Relaxed structures: MgCd2Zn3Te6

One point defect at a time was put into MgCd2Zn3Te6: Te vacancy (site 2 of 6); Te vacancy (site 4 of 6). The perfect cell has 24 atoms. Its lattice was held, and the atoms relaxed.

MgCd2Zn3Te6 (Pm), relaxed in HSE06:
{"group": "Pm", "cell": {"a": 7.762, "b": 4.473, "c": 11.011, "beta": 90.08}, "sites": [["Cd", "1a", 0.0025, 0, 0.0016], ["Cd", "1b", 0.4965, 0.5, 0.0085], ["Mg", "1a", 0.667, 0, 0.6609], ["Te", "1a", 0.0014, 0, 0.2585], ["Te", "1a", 0.3242, 0, 0.5813], ["Te", "1a", 0.6651, 0, 0.9129], ["Te", "1b", 0.1675, 0.5, 0.9017], ["Te", "1b", 0.4991, 0.5, 0.2653], ["Te", "1b", 0.8431, 0.5, 0.5765], ["Zn", "1a", 0.331, 0, 0.3393], ["Zn", "1b", 0.1666, 0.5, 0.6591], ["Zn", "1b", 0.836, 0.5, 0.3345]]}

MgCd2Zn3Te6 (Pm), relaxed in PBEsol:
{"group": "Pm", "cell": {"a": 7.678, "b": 4.421, "c": 10.896, "beta": 90.13}, "sites": [["Cd", "1a", 0.495, 0, 0.0103], ["Cd", "1b", 0.003, 0.5, 0.0016], ["Mg", "1b", 0.667, 0.5, 0.6611], ["Te", "1a", 0.1675, 0, 0.9006], ["Te", "1a", 0.499, 0, 0.2669], ["Te", "1a", 0.8454, 0, 0.5748], ["Te", "1b", 0.0019, 0.5, 0.2582], ["Te", "1b", 0.3225, 0.5, 0.5808], ["Te", "1b", 0.6644, 0.5, 0.9145], ["Zn", "1a", 0.167, 0, 0.6586], ["Zn", "1a", 0.8366, 0, 0.3332], ["Zn", "1b", 0.3307, 0.5, 0.3393]]}

A neutral Te vacancy (site 2 of 6) in MgCd2Zn3Te6 (Pm), 24-atom cell, relaxed in HSE06:
23
Lattice="0 -8.9466 0 7.7619 -4.4733 -0.0055 -0.0078 4.4733 11.0108" pbc="T T T"
Cd 4.026 -6.669 0.261
Cd 7.599 -4.473 0.342
Cd 4.026 -2.278 0.261
Te 2.411 -4.473 0.844
Te 6.654 -10.926 1.057
Te 2.579 -8.947 1.067
Te 6.654 -6.968 1.057
Mg 2.415 -4.473 3.647
Zn 6.418 -11.15 3.673
Zn 6.418 -6.743 3.673
Mg 2.543 0 3.824
Te 5.136 -4.473 4.518
Te 5.211 -8.947 4.665
Te 1.136 -6.728 4.797
Te 1.136 -2.219 4.797
Zn 4.58 -4.473 7.059
Zn 5.209 -8.947 7.288
Zn 1.371 -6.533 7.419
Zn 1.371 -2.414 7.419
Te 3.91 -6.722 8.265
Te 3.91 -2.225 8.265
Te 7.705 -8.947 8.381
Cd 0.67 0 9.297

A neutral Te vacancy (site 2 of 6) in MgCd2Zn3Te6 (Pm), 24-atom cell, relaxed in PBEsol:
23
Lattice="0 -8.8417 0 7.6779 -4.4209 -0.0085 -0.0121 4.4209 10.8958" pbc="T T T"
Cd 4.005 -6.594 0.26
Cd 4.005 -2.248 0.26
Cd 7.486 -4.421 0.358
Te 2.355 -4.421 0.766
Te 2.543 -8.842 1.036
Te 6.611 -10.757 1.062
Te 6.611 -6.926 1.062
Zn 6.329 -6.663 3.645
Mg 2.332 -4.421 3.588
Zn 6.329 -2.178 3.645
Mg 2.498 0 3.786
Te 5.053 -4.421 4.434
Te 5.152 -8.842 4.631
Te 1.084 -6.653 4.78
Te 1.084 -2.189 4.78
Zn 4.482 -4.421 6.947
Zn 5.159 -8.842 7.229
Zn 1.341 -6.479 7.379
Zn 1.341 -2.363 7.379
Te 3.878 -6.642 8.19
Te 3.878 -2.2 8.19
Te 7.617 -8.842 8.326
Cd 0.862 0 9.037

A neutral Te vacancy (site 2 of 6) in MgCd2Zn3Te6 (Pm), 24-atom cell, relaxed in r2SCAN:
23
Lattice="0 -8.9155 0 7.7377 -4.4577 -0.0064 -0.0091 4.4577 10.9928" pbc="T T T"
Cd 4.019 -6.648 0.261
Cd 4.019 -2.268 0.261
Cd 7.553 -4.458 0.35
Te 2.381 -4.458 0.808
Te 6.635 -10.877 1.081
Te 2.561 -8.915 1.068
Te 6.635 -6.954 1.081
Mg 2.377 -4.458 3.628
Zn 6.387 -6.719 3.681
Zn 6.387 -2.196 3.681
Mg 2.522 0 3.825
Te 5.103 -4.458 4.498
Te 5.189 -8.915 4.668
Te 1.114 -6.705 4.809
Te 1.114 -2.211 4.809
Zn 4.537 -4.458 7.021
Zn 5.207 -8.915 7.28
Zn 1.364 -6.53 7.425
Zn 1.364 -2.385 7.425
Te 3.912 -6.693 8.248
Te 3.912 -2.222 8.248
Te 7.688 -8.915 8.376
Cd 0.801 0 9.165

A neutral Te vacancy (site 4 of 6) in MgCd2Zn3Te6 (Pm), 24-atom cell, relaxed in HSE06:
23
Lattice="0 -8.9466 0 7.7619 -4.4733 -0.0055 -0.0078 4.4733 11.0108" pbc="T T T"
Cd 3.666 -10.413 0.108
Cd 3.666 -7.48 0.108
Te 2.908 -4.473 0.769
Te 6.428 -11.06 1.05
Te 6.428 -6.833 1.05
Mg 2.663 -4.473 3.51
Zn 6.508 -6.675 3.71
Zn 6.508 -2.271 3.71
Mg 2.646 0 3.943
Te 5.308 -8.947 4.627
Te 1.272 -6.667 4.605
Te 5.27 -4.473 4.588
Te 1.272 -2.279 4.605
Zn 1.34 -6.741 7.323
Zn 5.161 -4.473 7.263
Zn 1.34 -2.205 7.323
Zn 5.137 0 7.347
Te 0.003 -4.473 8.119
Te 0.005 0 8.139
Te 3.889 -6.673 8.192
Te 3.889 -2.274 8.192
Cd 7.137 0 10.835
Cd 0.247 0 11.004

A neutral Te vacancy (site 4 of 6) in MgCd2Zn3Te6 (Pm), 24-atom cell, relaxed in PBEsol:
23
Lattice="0 -8.8417 0 7.6779 -4.4209 -0.0085 -0.0121 4.4209 10.8958" pbc="T T T"
Cd 3.627 -10.319 0.181
Cd 3.627 -7.365 0.181
Te 2.887 -4.421 0.761
Te 6.353 -10.928 1.073
Te 6.353 -6.755 1.073
Mg 2.676 -8.842 3.44
Mg 2.601 -4.421 3.508
Zn 6.457 -6.613 3.728
Zn 6.457 -2.229 3.728
Te 1.292 -6.664 4.54
Te 1.292 -2.178 4.54
Te 5.226 -8.842 4.594
Te 5.216 -4.421 4.566
Zn 5.095 -4.421 7.205
Zn 1.328 -2.159 7.228
Zn 1.328 2.159 7.228
Zn 5.045 0 7.293
Te -0.007 -4.421 7.991
Te -0.008 0 8.064
Te 3.828 -6.578 8.166
Te 3.828 -2.263 8.166
Cd 7.017 0 10.684
Cd 0.231 0 10.893

A neutral Te vacancy (site 4 of 6) in MgCd2Zn3Te6 (Pm), 24-atom cell, relaxed in r2SCAN:
23
Lattice="0 -8.9155 0 7.7377 -4.4577 -0.0064 -0.0091 4.4577 10.9928" pbc="T T T"
Cd 3.636 -10.372 0.126
Cd 3.636 -7.458 0.126
Te 2.901 -4.458 0.768
Te 6.402 -11.022 1.065
Te 6.402 -6.809 1.065
Mg 2.649 -4.458 3.513
Zn 6.491 -6.656 3.718
Zn 6.491 -2.259 3.718
Mg 2.647 0 3.833
Te 5.289 -8.915 4.626
Te 1.272 -6.658 4.596
Te 5.259 -4.458 4.588
Te 1.272 -2.258 4.596
Zn 1.343 -6.725 7.305
Zn 5.146 -4.458 7.25
Zn 1.343 -2.191 7.305
Zn 5.121 0 7.338
Te 0.01 -4.458 8.093
Te 0.005 0 8.121
Te 3.88 -6.647 8.185
Te 3.88 -2.269 8.185
Cd 7.106 0 10.806
Cd 0.24 0 10.984
